Relaxed structures: LaTi2CoIr

In LaTi2CoIr, every Ti atom was replaced by V, Zr or Hf. Each began in the structure of LaTi2CoIr, and the atoms and the lattice relaxed within its symmetry.

LaTi2CoIr (Cmcm), relaxed in BEEF-vdW (VASP):
{"group": "Cmcm", "cell": {"a": 6.038, "b": 10.541, "c": 6.029}, "sites": [["Co", "4c", 0, 0.3814, 0.25], ["Ir", "4c", 0, 0.1348, 0.25], ["La", "4c", 0, 0.2479, 0.75], ["Ti", "8e", 0.2433, 0.5, 0]]}

LaTi2CoIr (Cmcm), relaxed in r2SCAN+rVV10 (our DFT code):
{"group": "Cmcm", "cell": {"a": 6.006, "b": 10.316, "c": 5.995}, "sites": [["Co", "4c", 0, 0.1191, 0.25], ["Ir", "4c", 0, 0.3628, 0.25], ["La", "4c", 0, 0.2521, 0.75], ["Ti", "8e", 0.2429, 0, 0]]}

LaV2CoIr (Cmcm), relaxed in PBEsol (our DFT code):
{"group": "Cmcm", "cell": {"a": 5.872, "b": 9.953, "c": 5.86}, "sites": [["Co", "4c", 0, 0.1095, 0.25], ["Ir", "4c", 0, 0.3734, 0.25], ["La", "4c", 0, 0.2536, 0.75], ["V", "8e", 0.2411, 0, 0]]}

LaV2CoIr (Cmcm), relaxed in BEEF-vdW (VASP):
{"group": "Cmcm", "cell": {"a": 5.957, "b": 10.176, "c": 5.942}, "sites": [["Co", "4c", 0, 0.1096, 0.25], ["Ir", "4c", 0, 0.3751, 0.25], ["La", "4c", 0, 0.2536, 0.75], ["V", "8e", 0.2411, 0, 0]]}

LaV2CoIr (Cmcm), relaxed in r2SCAN+rVV10 (our DFT code):
{"group": "Cmcm", "cell": {"a": 5.891, "b": 10.067, "c": 5.873}, "sites": [["Co", "4c", 0, 0.1089, 0.25], ["Ir", "4c", 0, 0.3743, 0.25], ["La", "4c", 0, 0.2535, 0.75], ["V", "8e", 0.2406, 0, 0]]}

LaV2CoIr (Cmcm), relaxed in HSE06 (our DFT code):
{"group": "Cmcm", "cell": {"a": 5.855, "b": 10.204, "c": 5.826}, "sites": [["Co", "4c", 0, 0.3928, 0.25], ["Ir", "4c", 0, 0.1232, 0.25], ["La", "4c", 0, 0.2459, 0.75], ["V", "8e", 0.2395, 0.5, 0]]}

LaZr2CoIr (Cmcm), relaxed in PBEsol (our DFT code):
{"group": "Cmcm", "cell": {"a": 6.335, "b": 10.383, "c": 6.329}, "sites": [["Co", "4c", 0, 0.1223, 0.25], ["Ir", "4c", 0, 0.3577, 0.25], ["La", "4c", 0, 0.2511, 0.75], ["Zr", "8e", 0.2457, 0, 0]]}

LaZr2CoIr (Cmcm), relaxed in BEEF-vdW (VASP):
{"group": "Cmcm", "cell": {"a": 6.407, "b": 10.667, "c": 6.403}, "sites": [["Co", "4c", 0, 0.1237, 0.25], ["Ir", "4c", 0, 0.359, 0.25], ["La", "4c", 0, 0.2515, 0.75], ["Zr", "8e", 0.2459, 0, 0]]}

LaZr2CoIr (Cmcm), relaxed in r2SCAN+rVV10 (our DFT code):
{"group": "Cmcm", "cell": {"a": 6.381, "b": 10.434, "c": 6.373}, "sites": [["Co", "4c", 0, 0.3763, 0.25], ["Ir", "4c", 0, 0.1434, 0.25], ["La", "4c", 0, 0.249, 0.75], ["Zr", "8e", 0.2456, 0.5, 0]]}

LaZr2CoIr (Cmcm), relaxed in HSE06 (our DFT code):
{"group": "Cmcm", "cell": {"a": 6.374, "b": 10.48, "c": 6.362}, "sites": [["Co", "4c", 0, 0.1215, 0.25], ["Ir", "4c", 0, 0.3576, 0.25], ["La", "4c", 0, 0.2508, 0.75], ["Zr", "8e", 0.2454, 0, 0]]}

LaHf2CoIr (Cmcm), relaxed in PBEsol (our DFT code):
{"group": "Cmcm", "cell": {"a": 6.264, "b": 10.471, "c": 6.255}, "sites": [["Co", "4c", 0, 0.1242, 0.25], ["Hf", "8e", 0.2455, 0, 0], ["Ir", "4c", 0, 0.3585, 0.25], ["La", "4c", 0, 0.2513, 0.75]]}

LaHf2CoIr (Cmcm), relaxed in BEEF-vdW (VASP):
{"group": "Cmcm", "cell": {"a": 6.329, "b": 10.745, "c": 6.322}, "sites": [["Co", "4c", 0, 0.3751, 0.25], ["Hf", "8e", 0.2456, 0.5, 0], ["Ir", "4c", 0, 0.1394, 0.25], ["La", "4c", 0, 0.2483, 0.75]]}

LaHf2CoIr (Cmcm), relaxed in r2SCAN+rVV10 (our DFT code):
{"group": "Cmcm", "cell": {"a": 6.297, "b": 10.506, "c": 6.286}, "sites": [["Co", "4c", 0, 0.1253, 0.25], ["Hf", "8e", 0.2452, 0, 0], ["Ir", "4c", 0, 0.3579, 0.25], ["La", "4c", 0, 0.2512, 0.75]]}

LaHf2CoIr (Cmcm), relaxed in HSE06 (our DFT code):
{"group": "Cmcm", "cell": {"a": 6.317, "b": 10.56, "c": 6.304}, "sites": [["Co", "4c", 0, 0.3766, 0.25], ["Hf", "8e", 0.2454, 0.5, 0], ["Ir", "4c", 0, 0.1418, 0.25], ["La", "4c", 0, 0.249, 0.75]]}

LaV2CoIr (Cmcm), held on the lattice of LaTi2CoIr, relaxed in r2SCAN (our DFT code):
{"group": "Cmcm", "cell": {"a": 6.022, "b": 10.372, "c": 6.011}, "sites": [["Co", "4c", 0, 0.1061, 0.25], ["Ir", "4c", 0, 0.3795, 0.25], ["La", "4c", 0, 0.2531, 0.75], ["V", "8e", 0.2409, 0, 0]]}

LaV2CoIr (Cmcm), held on the lattice of LaTi2CoIr, relaxed in PBEsol (our DFT code):
{"group": "Cmcm", "cell": {"a": 5.969, "b": 10.264, "c": 5.958}, "sites": [["Co", "4c", 0, 0.1075, 0.25], ["Ir", "4c", 0, 0.3776, 0.25], ["La", "4c", 0, 0.2532, 0.75], ["V", "8e", 0.2413, 0, 0]]}

LaV2CoIr (Cmcm), held on the lattice of LaTi2CoIr, relaxed in BEEF-vdW (VASP):
{"group": "Cmcm", "cell": {"a": 6.037, "b": 10.542, "c": 6.028}, "sites": [["Co", "4c", 0, 0.393, 0.25], ["Ir", "4c", 0, 0.1204, 0.25], ["La", "4c", 0, 0.2469, 0.75], ["V", "8e", 0.2414, 0.5, 0]]}

LaV2CoIr (Cmcm), held on the lattice of LaTi2CoIr, relaxed in r2SCAN+rVV10 (our DFT code):
{"group": "Cmcm", "cell": {"a": 6.006, "b": 10.317, "c": 5.995}, "sites": [["Co", "4c", 0, 0.1068, 0.25], ["Ir", "4c", 0, 0.3786, 0.25], ["La", "4c", 0, 0.2532, 0.75], ["V", "8e", 0.2409, 0, 0]]}

LaV2CoIr (Cmcm), held on the lattice of LaTi2CoIr, relaxed in HSE06 (our DFT code):
{"group": "Cmcm", "cell": {"a": 5.976, "b": 10.443, "c": 5.962}, "sites": [["Co", "4c", 0, 0.3954, 0.25], ["Ir", "4c", 0, 0.1186, 0.25], ["La", "4c", 0, 0.2462, 0.75], ["V", "8e", 0.2399, 0.5, 0]]}
